Crystal record: PtAu8Ag6 (R-3)

The starting structure is a calculated one from the Alexandria database (agm006060178).

How was it computed?
The geometry is from r2SCAN (our DFT code, 500 eV cutoff) under symmetry constraints. Values from PBEsol (our DFT code) and the machine-learned potential PET-OMAD-S follow a separate relaxation.

Computing times, on virtual CPUs of a shared AMD EPYC server
Method | k-points | One run
r2SCAN (our DFT code) | 5×5×5 | 1.7 min on 1 CPU
r2SCAN (VASP) | 5×5×5 | not given
PBEsol (our DFT code) | 5×5×5 | 61 s on 1 CPU
v2-sregTM (VASP) | 5×5×5 | not given
r2SCAN+SOC (our DFT code) | 5×5×5 | 89 s on 4 CPUs
HSE06 (our DFT code) | 5×5×5 | 47 s on 12 CPUs
PET-OMAD-S | n/a | under 1 s on 1 CPU
One run is the wall time to compute the 15-atom cell from scratch, at fixed geometry with those k-points, plus any analysis of its bands, orbitals and charges, which differs between methods.

The density of states is a broadened average over interpolated bands, and can be 20% or more from the value at the Fermi level itself.

Where are the atoms?
The crystal is trigonal (R-3). Its primitive cell in extended XYZ format, in Å:
15
Lattice="3.619 2.0895 5.8416 -3.619 2.0895 5.8416 0 -4.1789 5.8416" pbc="T T T"
Ag -0.736 1.537 12.406
Ag 0.736 -1.537 5.119
Ag -0.963 -1.406 12.406
Ag 0.963 1.406 5.119
Ag 1.699 -0.131 12.406
Ag -1.699 0.131 5.119
Pt 0 0 0
Au 0 0 7.354
Au 0 0 10.171
Au -2.51 0.854 8.165
Au 2.51 -0.854 9.36
Au 0.515 -2.601 8.165
Au -0.515 2.601 9.36
Au 1.995 1.747 8.165
Au -1.995 -1.747 9.36

What does the calculation predict?
Property | r2SCAN | PBEsol | PET-OMAD-S
Formation energy (eV/atom) | −0.012 | 0.019 | 0.030
Volume per atom (Å³) | 17.67 | 17.10 | 17.00
Bulk modulus (GPa) | n/a | n/a | 144
Density of states within 0.4 eV of E_F (states/eV per atom) | 0.25 | 0.28 | n/a
Highest phonon at Γ (cm⁻¹) | n/a | 178 | 181

It has no band gap in r2SCAN. It has none in HSE06 either.

What is known of its stability?
At 0 K, PBEsol finds almost no stiffness against one strain.